Relaxed structures: Pb3O4

In Pb3O4, one O atom in 16 (3-fold site) was replaced by P or Br. All runs used one cell of 28 atoms, in which the atoms and the lattice relaxed.

P substituting for O (3-fold site) in Pb3O4 (Pbam), 1 in 16, spin-polarized, relaxed in r2SCAN:
28
Lattice="0 0 7 7.1832 0.0974 3.5 0.1429 10.02 0" pbc="T T T"
Pb 3.396 8.177 1.742
O 2.606 4.16 1.804
O 1.066 8.911 1.825
Pb 0.318 3.138 1.881
O 1.153 1.775 3.5
O 4.923 3.358 3.5
Pb 3.69 5.138 3.5
O 2.569 6.964 3.5
O 6.128 8.201 3.5
Pb 7.264 9.979 3.5
Pb 0.318 3.138 5.119
Pb 3.987 2.046 5.187
O 2.606 4.16 5.196
O 1.066 8.911 5.175
O 6.121 1.053 5.286
O 4.673 6.076 5.281
Pb 7.001 6.976 5.281
Pb 3.396 8.177 5.258
P 1.631 1.731 7
O 4.719 3.235 7
Pb 3.613 5.105 7
O 2.502 6.951 7
O 6.097 8.199 7
Pb 7.267 10.053 7
O 6.121 1.053 8.714
O 4.673 6.076 8.719
Pb 7.001 6.976 8.719
Pb 3.987 2.046 8.813

P substituting for O (3-fold site) in Pb3O4 (Pbam), 1 in 16, spin-polarized, relaxed in PBEsol:
28
Lattice="0 0 6.9802 6.9649 0.1128 3.4901 0.16 10.022 0" pbc="T T T"
Pb 3.467 8.179 1.729
Pb 3.709 2.041 1.848
O 2.498 4.178 1.804
O 1.121 8.958 1.812
Pb 0.096 3.147 1.874
O 1.073 1.814 3.49
O 4.839 3.359 3.49
Pb 3.615 5.145 3.49
O 2.533 6.999 3.49
O 5.977 8.177 3.49
Pb 7.068 9.997 3.49
Pb 3.709 2.041 5.132
Pb 0.096 3.147 5.106
O 2.498 4.178 5.176
O 1.121 8.958 5.169
O 5.862 1.055 5.261
O 4.624 6.05 5.277
Pb 6.967 6.99 5.268
Pb 3.467 8.179 5.252
P 1.535 1.82 6.98
O 4.559 3.172 6.98
Pb 3.52 5.092 6.98
O 2.454 6.974 6.98
O 5.951 8.193 6.98
Pb 7.064 10.081 6.98
O 5.862 1.055 8.7
O 4.624 6.05 8.684
Pb 6.967 6.99 8.693

P substituting for O (3-fold site) in Pb3O4 (Pbam), 1 in 16, spin-polarized, relaxed in HSE06:
28
Lattice="0 0 6.9621 7.5232 0.0754 3.4811 0.1203 9.9208 0" pbc="T T T"
Pb 3.291 8.073 1.736
O 2.797 4.068 1.79
O 0.986 8.772 1.819
Pb 0.617 3.099 1.885
O 1.29 1.668 3.481
O 5.108 3.35 3.481
Pb 3.834 5.069 3.481
O 2.618 6.813 3.481
O 6.358 8.202 3.481
Pb 7.587 9.896 3.481
Pb 0.617 3.099 5.077
O 0.986 8.772 5.143
Pb 4.383 2.008 5.182
O 2.797 4.068 5.172
O 4.761 6.049 5.245
Pb 7.067 6.915 5.246
Pb 3.291 8.073 5.226
O 6.527 1.071 5.262
P 1.806 1.61 6.962
O 4.961 3.271 6.962
Pb 3.768 5.047 6.962
O 2.556 6.795 6.962
O 6.317 8.174 6.962
Pb 7.589 9.936 6.962
O 6.527 1.071 8.663
Pb 4.383 2.008 8.742
O 4.761 6.049 8.679
Pb 7.067 6.915 8.678

Br substituting for O (3-fold site) in Pb3O4 (Pbam), 1 in 16, relaxed in r2SCAN:
28
Lattice="0 0 7.0151 7.6252 0.4712 3.5075 0.6886 10.2441 0" pbc="T T T"
Pb 3.859 8.586 1.75
O 3.397 4.586 1.755
O 1.533 9.078 1.82
O 0.976 1.815 3.508
O 5.506 3.644 3.508
Pb 4.425 5.548 3.508
O 3.235 7.297 3.508
O 6.888 8.498 3.508
Pb 8.015 10.37 3.508
Pb 4.327 2.478 5.192
O 1.533 9.078 5.195
O 6.552 1.45 5.289
O 3.397 4.586 5.26
O 5.461 6.48 5.302
Pb 7.689 7.42 5.332
Pb 3.859 8.586 5.265
Pb 7.594 3.46 5.369
Br 1.915 1.624 7.015
O 5.498 3.576 7.015
Pb 4.36 5.525 7.015
O 3.181 7.323 7.015
O 6.923 8.799 7.015
Pb 8.215 10.577 7.015
O 6.552 1.45 8.741
Pb 7.594 3.46 8.661
O 5.461 6.48 8.728
Pb 7.689 7.42 8.698
Pb 4.327 2.478 8.838

Br substituting for O (3-fold site) in Pb3O4 (Pbam), 1 in 16, relaxed in PBEsol:
28
Lattice="0 0 7.0084 7.3648 0.3977 3.5042 0.5686 10.2089 0" pbc="T T T"
Pb 3.779 8.483 1.736
O 3.121 4.498 1.771
O 1.431 9.069 1.796
O 1.015 1.843 3.504
O 5.331 3.608 3.504
Pb 4.179 5.473 3.504
O 3.016 7.254 3.504
O 6.555 8.372 3.504
Pb 7.615 10.283 3.504
Pb 4.093 2.393 5.148
O 3.121 4.498 5.237
O 1.431 9.069 5.213
O 6.296 1.391 5.291
O 5.202 6.398 5.304
Pb 7.48 7.354 5.332
Pb 3.779 8.483 5.272
Pb 7.317 3.439 5.373
Br 1.824 1.644 7.008
O 5.239 3.497 7.008
Pb 4.094 5.426 7.008
O 2.948 7.25 7.008
O 6.606 8.693 7.008
Pb 7.871 10.503 7.008
Pb 7.317 3.439 8.644
O 6.296 1.391 8.726
O 5.202 6.398 8.713
Pb 7.48 7.354 8.685
Pb 4.093 2.393 8.869

Br substituting for O (3-fold site) in Pb3O4 (Pbam), 1 in 16, relaxed in HSE06 (doubtful: it relaxed to a cell whose proportions differ from the given one's by over 8%):
28
Lattice="0 0 6.9644 8.1933 0.596 3.4822 0.9089 10.2233 0" pbc="T T T"
O 3.962 4.722 1.714
Pb 4.027 8.746 1.756
O 1.767 9.067 1.837
O 0.837 1.756 3.482
O 5.882 3.661 3.482
Pb 4.95 5.64 3.482
O 3.742 7.348 3.482
O 7.614 8.65 3.482
Pb 8.845 10.433 3.482
O 1.767 9.067 5.128
O 7.049 1.475 5.216
Pb 4.779 2.606 5.217
O 6.071 6.491 5.244
Pb 4.027 8.746 5.209
Pb 8.081 3.464 5.3
O 3.962 4.722 5.25
Pb 8.171 7.453 5.283
Br 2.044 1.693 6.964
O 6.024 3.667 6.964
Pb 4.932 5.659 6.964
O 3.713 7.412 6.964
O 7.61 8.89 6.964
Pb 8.912 10.621 6.964
Pb 8.081 3.464 8.629
Pb 8.171 7.453 8.646
O 7.049 1.475 8.712
Pb 4.779 2.606 8.711
O 6.071 6.491 8.685
